Relaxed structures: Y4AlSe2

Films of Y4AlSe2 were cut with (010) or (110) faces. Each has the bulk's composition, and bare surfaces. Indices refer to the conventional cell of the ordered crystal (Cmcm). The in-plane lattice was held at the bulk's, and all atoms relaxed.

Y4AlSe2 (Cmcm), relaxed in PBEsol:
{"group": "Cmcm", "cell": {"a": 3.943, "b": 13.251, "c": 13.641}, "sites": [["Al", "4c", 0, 0.1042, 0.75], ["Se", "8f", 0, 0.362, 0.5601], ["Y", "4a", 0, 0, 0], ["Y", "4c", 0, 0.4366, 0.75], ["Y", "8f", 0, 0.2748, 0.124]]}

The (010) surface of Y4AlSe2 (Cmcm), 13.2 Å film, relaxed in r2SCAN:
28
Lattice="13.8128 0 0 0 4.0063 0 0 0 25.5738" pbc="T T F"
Y 8.571 0 6.797
Y 12.149 0 6.797
Se 0.981 0 7.471
Se 5.925 0 7.471
Al 10.36 2.003 8.037
Y 3.453 0 8.727
Y 0.192 2.003 9.429
Y 6.715 2.003 9.429
Y 10.36 0 10.279
Al 3.453 2.003 10.885
Se 7.686 0 11.232
Se 13.033 0 11.232
Y 1.709 0 12.527
Y 5.198 0 12.527
Y 8.615 2.003 13.047
Y 12.104 2.003 13.047
Se 0.78 2.003 14.342
Se 6.127 2.003 14.342
Al 10.36 0 14.689
Y 3.453 2.003 15.295
Y 7.098 0 16.144
Y 13.621 0 16.144
Y 10.36 2.003 16.847
Al 3.453 0 17.537
Se 7.888 2.003 18.103
Se 12.831 2.003 18.103
Y 1.664 2.003 18.777
Y 5.242 2.003 18.777

The (010) surface of Y4AlSe2 (Cmcm), 13.2 Å film, relaxed in PBEsol:
28
Lattice="13.6408 0 0 0 3.9436 0 0 0 25.5738" pbc="T T F"
Y 8.46 0 6.849
Y 12.001 0 6.849
Se 0.975 0 7.502
Se 5.845 0 7.502
Al 10.231 1.972 8.1
Y 3.41 0 8.762
Y 0.167 1.972 9.457
Y 6.653 1.972 9.457
Y 10.231 0 10.307
Al 3.41 1.972 10.909
Se 7.6 0 11.247
Se 12.861 0 11.247
Y 1.67 0 12.527
Y 5.15 0 12.527
Y 8.491 1.972 13.047
Y 11.97 1.972 13.047
Se 0.78 1.972 14.327
Se 6.041 1.972 14.327
Al 10.231 0 14.665
Y 3.41 1.972 15.266
Y 6.988 0 16.117
Y 13.474 0 16.117
Y 10.231 1.972 16.812
Al 3.41 0 17.473
Se 7.795 1.972 18.071
Se 12.666 1.972 18.071
Y 1.64 1.972 18.725
Y 5.181 1.972 18.725

The (110) surface of Y4AlSe2 (Cmcm), 7.6 Å film, relaxed in r2SCAN:
28
Lattice="13.8128 0 0 0 6.9814 0 0 0 20.084" pbc="T T F"
Se 7.704 5.895 6.453
Se 13.015 5.895 6.453
Y 10.36 6.606 6.868
Y 1.684 4.925 7.192
Y 5.222 4.925 7.192
Al 10.36 2.582 7.849
Y 7.086 0.985 8.252
Y 13.633 0.985 8.252
Al 3.453 6.909 8.424
Y 8.596 4.684 9.207
Y 12.124 4.684 9.207
Se 0.814 3.415 9.315
Se 6.093 3.415 9.315
Y 3.453 2.622 9.898
Y 10.36 0.803 10.186
Se 7.72 0.01 10.769
Se 12.999 0.01 10.769
Y 1.689 5.723 10.877
Y 5.217 5.723 10.877
Al 10.36 3.497 11.66
Y 0.179 2.44 11.832
Y 6.727 2.44 11.832
Al 3.453 0.843 12.235
Y 8.59 5.481 12.892
Y 12.129 5.481 12.892
Y 3.453 3.801 13.216
Se 0.798 4.511 13.631
Se 6.108 4.511 13.631

The (110) surface of Y4AlSe2 (Cmcm), 7.6 Å film, relaxed in PBEsol:
28
Lattice="13.6408 0 0 0 6.9123 0 0 0 20.084" pbc="T T F"
Se 7.617 5.835 6.505
Se 12.845 5.835 6.505
Y 10.231 6.586 6.927
Y 1.655 4.879 7.246
Y 5.165 4.879 7.246
Al 10.231 2.579 7.922
Y 6.946 0.98 8.287
Y 13.515 0.98 8.287
Al 3.41 6.848 8.529
Y 8.456 4.664 9.183
Y 12.006 4.664 9.183
Se 0.811 3.391 9.341
Se 6.009 3.391 9.341
Y 3.41 2.623 9.887
Y 10.231 0.768 10.197
Se 7.632 0 10.743
Se 12.829 0 10.743
Y 1.635 5.639 10.901
Y 5.185 5.639 10.901
Al 10.231 3.456 11.555
Y 0.126 2.411 11.797
Y 6.694 2.411 11.797
Al 3.41 0.812 12.162
Y 8.475 5.425 12.838
Y 11.986 5.425 12.838
Y 3.41 3.717 13.157
Se 0.796 4.468 13.579
Se 6.024 4.468 13.579
